Relaxed structures: Sr2Pd3ZnGe4

A uniaxial stress strained Sr2Pd3ZnGe4 along [001]. Positive strain is tensile. The atoms and the rest of the lattice relaxed, so that the only stress is the imposed one.

Sr2Pd3ZnGe4 (P-4m2), relaxed in r2SCAN+SOC:
{"group": "P-4m2", "cell": {"a": 4.377, "c": 10.358}, "sites": [["Ge", "1c", 0.5, 0.5, 0.5], ["Ge", "1d", 0, 0, 0.5], ["Ge", "2g", 0, 0.5, 0.8692], ["Pd", "1a", 0, 0, 0], ["Pd", "2g", 0, 0.5, 0.6246], ["Sr", "2g", 0, 0.5, 0.2509], ["Zn", "1b", 0.5, 0.5, 0]]}

Sr2Pd3ZnGe4 (P-4m2), -1% uniaxial strain along [001], relaxed in r2SCAN:
{"group": "P-4m2", "cell": {"a": 4.395, "c": 10.254}, "sites": [["Ge", "1c", 0.5, 0.5, 0.5], ["Ge", "1d", 0, 0, 0.5], ["Ge", "2g", 0, 0.5, 0.8696], ["Pd", "1a", 0, 0, 0], ["Pd", "2g", 0, 0.5, 0.6237], ["Sr", "2g", 0, 0.5, 0.2509], ["Zn", "1b", 0.5, 0.5, 0]]}

Sr2Pd3ZnGe4 (P-4m2), -1% uniaxial strain along [001], relaxed in PBEsol:
{"group": "P-4m2", "cell": {"a": 4.356, "c": 10.193}, "sites": [["Ge", "1c", 0.5, 0.5, 0.5], ["Ge", "1d", 0, 0, 0.5], ["Ge", "2g", 0, 0.5, 0.8691], ["Pd", "1a", 0, 0, 0], ["Pd", "2g", 0, 0.5, 0.625], ["Sr", "2g", 0, 0.5, 0.2508], ["Zn", "1b", 0.5, 0.5, 0]]}

Sr2Pd3ZnGe4 (P-4m2), -1% uniaxial strain along [001], relaxed in r2SCAN+SOC:
{"group": "P-4m2", "cell": {"a": 4.394, "c": 10.254}, "sites": [["Ge", "1c", 0.5, 0.5, 0.5], ["Ge", "1d", 0, 0, 0.5], ["Ge", "2g", 0, 0.5, 0.8695], ["Pd", "1a", 0, 0, 0], ["Pd", "2g", 0, 0.5, 0.6237], ["Sr", "2g", 0, 0.5, 0.2509], ["Zn", "1b", 0.5, 0.5, 0]]}

Sr2Pd3ZnGe4 (P-4m2), -1% uniaxial strain along [001], relaxed in HSE06:
{"group": "P-4m2", "cell": {"a": 4.398, "c": 10.274}, "sites": [["Ge", "1c", 0.5, 0.5, 0.5], ["Ge", "1d", 0, 0, 0.5], ["Ge", "2g", 0, 0.5, 0.8692], ["Pd", "1a", 0, 0, 0], ["Pd", "2g", 0, 0.5, 0.6232], ["Sr", "2g", 0, 0.5, 0.2513], ["Zn", "1b", 0.5, 0.5, 0]]}

Sr2Pd3ZnGe4 (P-4m2), -0.5% uniaxial strain along [001], relaxed in r2SCAN:
{"group": "P-4m2", "cell": {"a": 4.386, "c": 10.306}, "sites": [["Ge", "1c", 0.5, 0.5, 0.5], ["Ge", "1d", 0, 0, 0.5], ["Ge", "2g", 0, 0.5, 0.8694], ["Pd", "1a", 0, 0, 0], ["Pd", "2g", 0, 0.5, 0.6242], ["Sr", "2g", 0, 0.5, 0.2509], ["Zn", "1b", 0.5, 0.5, 0]]}

Sr2Pd3ZnGe4 (P-4m2), -0.5% uniaxial strain along [001], relaxed in PBEsol:
{"group": "P-4m2", "cell": {"a": 4.347, "c": 10.244}, "sites": [["Ge", "1c", 0.5, 0.5, 0.5], ["Ge", "1d", 0, 0, 0.5], ["Ge", "2g", 0, 0.5, 0.8689], ["Pd", "1a", 0, 0, 0], ["Pd", "2g", 0, 0.5, 0.6254], ["Sr", "2g", 0, 0.5, 0.2507], ["Zn", "1b", 0.5, 0.5, 0]]}

Sr2Pd3ZnGe4 (P-4m2), -0.5% uniaxial strain along [001], relaxed in r2SCAN+SOC:
{"group": "P-4m2", "cell": {"a": 4.385, "c": 10.306}, "sites": [["Ge", "1c", 0.5, 0.5, 0.5], ["Ge", "1d", 0, 0, 0.5], ["Ge", "2g", 0, 0.5, 0.8694], ["Pd", "1a", 0, 0, 0], ["Pd", "2g", 0, 0.5, 0.6241], ["Sr", "2g", 0, 0.5, 0.2509], ["Zn", "1b", 0.5, 0.5, 0]]}

Sr2Pd3ZnGe4 (P-4m2), -0.5% uniaxial strain along [001], relaxed in HSE06:
{"group": "P-4m2", "cell": {"a": 4.39, "c": 10.326}, "sites": [["Ge", "1c", 0.5, 0.5, 0.5], ["Ge", "1d", 0, 0, 0.5], ["Ge", "2g", 0, 0.5, 0.8691], ["Pd", "1a", 0, 0, 0], ["Pd", "2g", 0, 0.5, 0.6237], ["Sr", "2g", 0, 0.5, 0.2512], ["Zn", "1b", 0.5, 0.5, 0]]}

Sr2Pd3ZnGe4 (P-4m2), +0.5% uniaxial strain along [001], relaxed in r2SCAN:
{"group": "P-4m2", "cell": {"a": 4.369, "c": 10.409}, "sites": [["Ge", "1c", 0.5, 0.5, 0.5], ["Ge", "1d", 0, 0, 0.5], ["Ge", "2g", 0, 0.5, 0.8691], ["Pd", "1a", 0, 0, 0], ["Pd", "2g", 0, 0.5, 0.625], ["Sr", "2g", 0, 0.5, 0.2508], ["Zn", "1b", 0.5, 0.5, 0]]}

Sr2Pd3ZnGe4 (P-4m2), +0.5% uniaxial strain along [001], relaxed in PBEsol:
{"group": "P-4m2", "cell": {"a": 4.329, "c": 10.347}, "sites": [["Ge", "1c", 0.5, 0.5, 0.5], ["Ge", "1d", 0, 0, 0.5], ["Ge", "2g", 0, 0.5, 0.8684], ["Pd", "1a", 0, 0, 0], ["Pd", "2g", 0, 0.5, 0.6263], ["Sr", "2g", 0, 0.5, 0.2506], ["Zn", "1b", 0.5, 0.5, 0]]}

Sr2Pd3ZnGe4 (P-4m2), +0.5% uniaxial strain along [001], relaxed in r2SCAN+SOC:
{"group": "P-4m2", "cell": {"a": 4.368, "c": 10.41}, "sites": [["Ge", "1c", 0.5, 0.5, 0.5], ["Ge", "1d", 0, 0, 0.5], ["Ge", "2g", 0, 0.5, 0.869], ["Pd", "1a", 0, 0, 0], ["Pd", "2g", 0, 0.5, 0.625], ["Sr", "2g", 0, 0.5, 0.2508], ["Zn", "1b", 0.5, 0.5, 0]]}

Sr2Pd3ZnGe4 (P-4m2), +0.5% uniaxial strain along [001], relaxed in HSE06:
{"group": "P-4m2", "cell": {"a": 4.373, "c": 10.43}, "sites": [["Ge", "1c", 0.5, 0.5, 0.5], ["Ge", "1d", 0, 0, 0.5], ["Ge", "2g", 0, 0.5, 0.8689], ["Pd", "1a", 0, 0, 0], ["Pd", "2g", 0, 0.5, 0.6246], ["Sr", "2g", 0, 0.5, 0.2511], ["Zn", "1b", 0.5, 0.5, 0]]}

Sr2Pd3ZnGe4 (P-4m2), +1% uniaxial strain along [001], relaxed in r2SCAN:
{"group": "P-4m2", "cell": {"a": 4.361, "c": 10.461}, "sites": [["Ge", "1c", 0.5, 0.5, 0.5], ["Ge", "1d", 0, 0, 0.5], ["Ge", "2g", 0, 0.5, 0.8689], ["Pd", "1a", 0, 0, 0], ["Pd", "2g", 0, 0.5, 0.6254], ["Sr", "2g", 0, 0.5, 0.2507], ["Zn", "1b", 0.5, 0.5, 0]]}

Sr2Pd3ZnGe4 (P-4m2), +1% uniaxial strain along [001], relaxed in PBEsol:
{"group": "P-4m2", "cell": {"a": 4.32, "c": 10.399}, "sites": [["Ge", "1c", 0.5, 0.5, 0.5], ["Ge", "1d", 0, 0, 0.5], ["Ge", "2g", 0, 0.5, 0.8682], ["Pd", "1a", 0, 0, 0], ["Pd", "2g", 0, 0.5, 0.6267], ["Sr", "2g", 0, 0.5, 0.2505], ["Zn", "1b", 0.5, 0.5, 0]]}

Sr2Pd3ZnGe4 (P-4m2), +1% uniaxial strain along [001], relaxed in r2SCAN+SOC:
{"group": "P-4m2", "cell": {"a": 4.36, "c": 10.461}, "sites": [["Ge", "1c", 0.5, 0.5, 0.5], ["Ge", "1d", 0, 0, 0.5], ["Ge", "2g", 0, 0.5, 0.8688], ["Pd", "1a", 0, 0, 0], ["Pd", "2g", 0, 0.5, 0.6254], ["Sr", "2g", 0, 0.5, 0.2507], ["Zn", "1b", 0.5, 0.5, 0]]}

Sr2Pd3ZnGe4 (P-4m2), +1% uniaxial strain along [001], relaxed in HSE06:
{"group": "P-4m2", "cell": {"a": 4.365, "c": 10.482}, "sites": [["Ge", "1c", 0.5, 0.5, 0.5], ["Ge", "1d", 0, 0, 0.5], ["Ge", "2g", 0, 0.5, 0.8687], ["Pd", "1a", 0, 0, 0], ["Pd", "2g", 0, 0.5, 0.625], ["Sr", "2g", 0, 0.5, 0.251], ["Zn", "1b", 0.5, 0.5, 0]]}

Sr2Pd3ZnGe4 (P-4m2), +1% uniaxial strain along [001], other dimensions held, relaxed in r2SCAN:
{"group": "P-4m2", "cell": {"a": 4.378, "c": 10.461}, "sites": [["Ge", "1c", 0.5, 0.5, 0.5], ["Ge", "1d", 0, 0, 0.5], ["Ge", "2g", 0, 0.5, 0.8691], ["Pd", "1a", 0, 0, 0], ["Pd", "2g", 0, 0.5, 0.6249], ["Sr", "2g", 0, 0.5, 0.2508], ["Zn", "1b", 0.5, 0.5, 0]]}

Sr2Pd3ZnGe4 (P-4m2), +1% uniaxial strain along [001], other dimensions held, relaxed in PBEsol:
{"group": "P-4m2", "cell": {"a": 4.338, "c": 10.399}, "sites": [["Ge", "1c", 0.5, 0.5, 0.5], ["Ge", "1d", 0, 0, 0.5], ["Ge", "2g", 0, 0.5, 0.8684], ["Pd", "1a", 0, 0, 0], ["Pd", "2g", 0, 0.5, 0.6262], ["Sr", "2g", 0, 0.5, 0.2506], ["Zn", "1b", 0.5, 0.5, 0]]}

Sr2Pd3ZnGe4 (P-4m2), +1% uniaxial strain along [001], other dimensions held, relaxed in r2SCAN+SOC:
{"group": "P-4m2", "cell": {"a": 4.377, "c": 10.461}, "sites": [["Ge", "1c", 0.5, 0.5, 0.5], ["Ge", "1d", 0, 0, 0.5], ["Ge", "2g", 0, 0.5, 0.869], ["Pd", "1a", 0, 0, 0], ["Pd", "2g", 0, 0.5, 0.6248], ["Sr", "2g", 0, 0.5, 0.2508], ["Zn", "1b", 0.5, 0.5, 0]]}

Sr2Pd3ZnGe4 (P-4m2), +1% uniaxial strain along [001], other dimensions held, relaxed in HSE06:
{"group": "P-4m2", "cell": {"a": 4.382, "c": 10.482}, "sites": [["Ge", "1c", 0.5, 0.5, 0.5], ["Ge", "1d", 0, 0, 0.5], ["Ge", "2g", 0, 0.5, 0.8689], ["Pd", "1a", 0, 0, 0], ["Pd", "2g", 0, 0.5, 0.6245], ["Sr", "2g", 0, 0.5, 0.2511], ["Zn", "1b", 0.5, 0.5, 0]]}
